Relaxed structures: VMn2Al

Films of VMn2Al with (110) faces were cut to different thicknesses. Each has the bulk's composition, and bare surfaces. The in-plane lattice was held at the bulk's, and all atoms relaxed.

The (110) surface of VMn2Al (Fm-3m), 4.1 Å film, spin-polarized, relaxed in PBEsol (GPAW) (doubtful):
8
Lattice="4.071 0 0 0 5.7573 0 0 0 15.0356" pbc="T T F"
Al 2.036 2.879 6.158
V 2.036 0 6.516
Mn 0 1.482 6.669
Mn 0 4.275 6.669
Mn 2.036 1.397 8.366
Mn 2.036 4.361 8.366
V 0 2.879 8.52
Al 0 0 8.877

The (110) surface of VMn2Al (Fm-3m), 6.1 Å film, spin-polarized, relaxed in PBEsol (GPAW) (doubtful):
12
Lattice="4.071 0 0 0 5.7573 0 0 0 17.0712" pbc="T T F"
Al 2.036 2.879 6.308
Mn 0 1.428 6.529
Mn 0 4.329 6.529
V 2.036 0 6.586
Al 0 0 8.536
Mn 2.036 1.461 8.536
V 0 2.879 8.536
Mn 2.036 4.297 8.536
V 2.036 0 10.485
Mn 0 1.428 10.542
Mn 0 4.329 10.542
Al 2.036 2.879 10.763

The (110) surface of VMn2Al (Fm-3m), 8.1 Å film, spin-polarized, relaxed in PBEsol (GPAW) (doubtful):
16
Lattice="4.071 0 0 0 5.7573 0 0 0 19.1069" pbc="T T F"
Al 2.036 2.879 6.32
Mn 0 1.41 6.544
Mn 0 4.347 6.544
V 2.036 0 6.618
Mn 2.036 1.445 8.49
V 0 2.879 8.523
Mn 2.036 4.312 8.49
Al 0 0 8.602
Al 2.036 2.879 10.505
V 2.036 0 10.584
Mn 0 1.434 10.617
Mn 0 4.324 10.617
V 0 2.879 12.489
Mn 2.036 1.468 12.562
Mn 2.036 4.289 12.562
Al 0 0 12.787
